Relaxed structures: Mn2SbPb

Biaxial strain was applied to Mn2SbPb in the (0001) plane. Positive strain is tensile. Indices refer to the conventional cell of the ordered crystal (P-6m2). The atoms and the rest of the lattice relaxed, so that the only stress is the imposed one.

Mn2SbPb (P-6m2), -1% biaxial strain in the (0001) plane, spin-polarized, relaxed in PBE (VASP):
{"group": "P-6m2", "cell": {"a": 4.094, "c": 5.802}, "sites": [["Mn", "2i", "2/3", "1/3", 0.2571], ["Pb", "1c", "1/3", "2/3", 0], ["Sb", "1b", 0, 0, 0.5]]}

Mn2SbPb (P-6m2), +1% biaxial strain in the (0001) plane, spin-polarized, relaxed in PBE (VASP):
{"group": "P-6m2", "cell": {"a": 4.177, "c": 5.709}, "sites": [["Mn", "2i", "2/3", "1/3", 0.2562], ["Pb", "1c", "1/3", "2/3", 0], ["Sb", "1b", 0, 0, 0.5]]}

Mn2SbPb (P-6m2), +2% biaxial strain in the (0001) plane, spin-polarized, relaxed in PBE (VASP):
{"group": "P-6m2", "cell": {"a": 4.218, "c": 5.67}, "sites": [["Mn", "2i", "2/3", "1/3", 0.2559], ["Pb", "1c", "1/3", "2/3", 0], ["Sb", "1b", 0, 0, 0.5]]}

Mn2SbPb (P-6m2), +2% biaxial strain in the (0001) plane, other dimensions held, spin-polarized, relaxed in PBE (VASP):
{"group": "P-6m2", "cell": {"a": 4.218, "c": 5.752}, "sites": [["Mn", "2i", "2/3", "1/3", 0.256], ["Pb", "1c", "1/3", "2/3", 0], ["Sb", "1b", 0, 0, 0.5]]}
